Computed properties of Bi3AsO7 (P-1)

Bi3AsO7 was built from Bi3SbO7 (P-1) by replacing Sb by As.

Method
We optimised the atoms and lattice with plane-wave PBE in VASP, keeping the symmetry. We then ran the hybrid HSE06@PBE (GPAW) on the result. For comparison we relaxed it with the machine-learned potential SevenNet-0+D3(BJ).

Computing times, on virtual CPUs of a shared server
Method | k-points | One run
PBE (VASP) | 4×4×3 | not given
mBJ (VASP) | 4×4×3 | not given
HSE06@PBE (GPAW) | 2×2×2 | 6.7 min on 6 CPUs
SevenNet-0+D3(BJ) | n/a | under 1 s on 1 CPU
One run is the wall time to compute the 22-atom cell from scratch, at fixed geometry with those k-points, plus any analysis of its bands, orbitals and charges, which differs between methods.

Spin-orbit coupling is left out of the properties listed below, though the crystal holds Bi. In PBE, the valence edge lies off the points of symmetry and was only roughly located, which at times puts the hole mass 10% or more off.

Properties
Property | Method and value
Band gap (eV) | PBE gives 2.06, HSE06@PBE gives 3.21
Formation energy (eV/atom) | PBE gives −1.230, SevenNet-0+D3(BJ) gives −1.359
Volume per atom (Å³) | PBE gives 14.76, SevenNet-0+D3(BJ) gives 14.13
Bulk modulus (GPa) | SevenNet-0+D3(BJ) gives 93
Harmonic-mean electron mass (m_e) | PBE gives 0.953
Harmonic-mean hole mass (m_e) | PBE gives 1.91

In PBE the gap is indirect; the valence edge is mainly O p.

Stability
At 0 K, SevenNet-0+D3(BJ) finds no imaginary vibration at the zone centre.

Structure
data_Bi3AsO7
_symmetry_space_group_name_H-M 'P-1'
_symmetry_Int_Tables_number 2
_cell_length_a 6.448
_cell_length_b 7.141
_cell_length_c 7.57
_cell_angle_alpha 74.56
_cell_angle_beta 89.66
_cell_angle_gamma 75.56
loop_
_atom_site_label
_atom_site_fract_x
_atom_site_fract_y
_atom_site_fract_z
O1 0.4539 0.3731 0.1699
O2 0.2593 0.0599 0.9522
O3 0.265 0.0495 0.518
O4 0.4653 0.3413 0.6546
O5 0.1263 0.7282 0.034
O6 0.1129 0.7269 0.6037
O7 0.0852 0.938 0.2661
As1 0 0 0.5
As2 0 0 0
Bi1 0.4827 0.0111 0.253
Bi2 0.7338 0.4934 0.1299
Bi3 0.2348 0.5815 0.3529

As has 6 O at 1.84 to 1.99 Å.